Cubic Pr3Ni20Ge6 from first principles

The starting structure is that of Dy3Pd20Si6 (Fm-3m), with Dy replaced by Pr, Pd replaced by Ni, and Si replaced by Ge.

VASP relaxed the atoms and the lattice in PBE, with PBE PAW potentials (Ni_pv, Ge_d, Pr_3), a 520 eV cutoff, Gaussian smearing of 0.1 eV and 4×4×4 k-points along the computed cell's own vectors. The spins are collinear and spin–orbit coupling is left out, so no moment has an orbital part. An atom's moment is the part within a sphere round it, so the atoms' moments needn't add up to the cell's.

Computing times, on virtual CPUs of a shared Intel Xeon server
Method | k-points | Work | Runs | Total CPU time
PBE (VASP) | 4×4×4 | 1 cell of 29 atoms, relaxed | 2 | 1.7 h
A total includes any relaxation, mostly from another method's geometry, and further runs for band edges, spin states, other properties or references, whose cells and meshes can differ.

The 4f electrons of Pr are frozen in the core, as in Pr³⁺, so no computed moment includes theirs. By Hund's rules the free ion has 3.2 μB, from spin and orbit together, and a crystal's field can lower that. The PBE formation energy is against the pure elements, each relaxed by the same method, and has no fitted corrections. In a test on known compounds, such values lay typically 0.05 eV per atom from measured enthalpies, and over 0.18 in one case of ten. It doesn't show whether the crystal is stable against other compounds.

The crystal is cubic (Fm-3m). Its 29-atom cell in fractional coordinates:
a, b, c = 8.303, 8.303, 8.303 Å; α, β, γ = 60°, 60°, 60°
Ni 0.3855 0.3855 0.3855
Ni 0.6145 0.6145 0.6145
Ni 0.3855 0.3855 0.8435
Ni 0.3855 0.8435 0.3855
Ni 0.6145 0.6145 0.1565
Ni 0.6145 0.1565 0.6145
Ni 0.8435 0.3855 0.3855
Ni 0.1565 0.6145 0.6145
Ni 0.3577 0 0
Ni 0.6423 0 0
Ni 0 0.3577 0.6423
Ni 0 0.6423 0.3577
Ni 0 0.3577 0
Ni 0.6423 0 0.3577
Ni 0 0.6423 0
Ni 0.3577 0 0.6423
Ni 0 0 0.3577
Ni 0 0 0.6423
Ni 0.6423 0.3577 0
Ni 0.3577 0.6423 0
Ge 0.7338 0.2662 0.2662
Ge 0.2662 0.7338 0.7338
Ge 0.2662 0.7338 0.2662
Ge 0.7338 0.2662 0.7338
Ge 0.2662 0.2662 0.7338
Ge 0.7338 0.7338 0.2662
Pr 0.25 0.25 0.25
Pr 0.75 0.75 0.75
Pr 0 0 0

Spin moments in μB, without the 4f electrons of Pr, in the same order of atoms:
PBE: 0.00 0.00 0.00 0.00 0.00 0.00 0.00 0.00 0.00 0.00 0.00 0.00 0.00 0.00 0.00 0.00 0.00 0.00 0.00 0.00 0.00 0.00 0.00 0.00 0.00 0.00 0.00 0.00 0.00

Property | Method and value
Net spin moment of the 29-atom cell, without the 4f electrons of Pr | PBE gives 0.00 μB
Formation energy | PBE gives −0.247 eV/atom
Volume | PBE gives 13.96 Å³ per atom

In PBE the state given has no atom with a moment of 0.1 μB or more, and no gap or one of under 0.1 eV. Its spins started with sizes of 1.5 μB on Ni. The crystal was relaxed from a start with parallel spins. No antiparallel start was tried, and one might keep its moments. The relaxation kept the symmetry of the atoms and their starting spins. Any distortions of under 0.02 Å were then averaged out.